Tetragonal Pt2Cu2TeS3 from first principles

Pt2Cu2TeS3 was built from SnCuSe2 (P4/mmm; itself made from AgSnS2 by substitution) by replacing Sn by Pb, then replacing Se by Te, then replacing Pb by Pt, then replacing 75% of the Te by S in an ordered pattern.

Method
Structure relaxed by r2SCAN in our DFT code. Relaxed separately: PBEsol (GPAW) and the machine-learned potential SevenNet-l3i5.

Computing times, on virtual CPUs of a shared Intel Xeon (Granite Rapids) server
Method | k-points | One run
r2SCAN (our DFT code) | 7×7×7 | 81 s on 1 CPU
r2SCAN (VASP) | 7×7×7 | not given
PBEsol (GPAW) | 7×7×7 | not given
SevenNet-l3i5 | n/a | under 1 s on 1 CPU
One run is the wall time to compute the 8-atom cell from scratch, at fixed geometry with those k-points, plus any analysis of its bands, orbitals and charges, which differs between methods.

A machine-learned potential finds that this structure, once disturbed, distorts and gains at least 140 meV per atom. The density of states is a broadened average over interpolated bands, and can be 20% or more from the value at the Fermi level itself. The formation energy's elemental references include the S8 molecule.

Structure
The crystal is tetragonal (I4/mmm). Its primitive cell in POSCAR format:
Pt2Cu2TeS3
1.0
-3.5977 3.5977 0
-3.5977 -3.5977 0
3.5977 0 5.1489
Cu S Te Pt
2 3 1 2
Direct
0 0 0
0.5 0.5 0
0.25 0.25 0.5
0.75 0.75 0.5
0 0.5 0
0.5 0 0
0.238 0.738 0.476
0.762 0.262 0.524

Properties
Formation energy (eV/atom): r2SCAN gives −0.055, PBEsol gives −0.050, SevenNet-l3i5 gives 0.034
Volume per atom (Å³): r2SCAN gives 16.66, PBEsol gives 16.22, SevenNet-l3i5 gives 17.02
Density of states within 0.4 eV of E_F (states/eV per atom): r2SCAN gives 0.50, PBEsol gives 0.51

It has no band gap in r2SCAN.

Stability
At 0 K, SevenNet-l3i5 finds it unstable, with imaginary vibration at the zone centre (down to 130i cm⁻¹).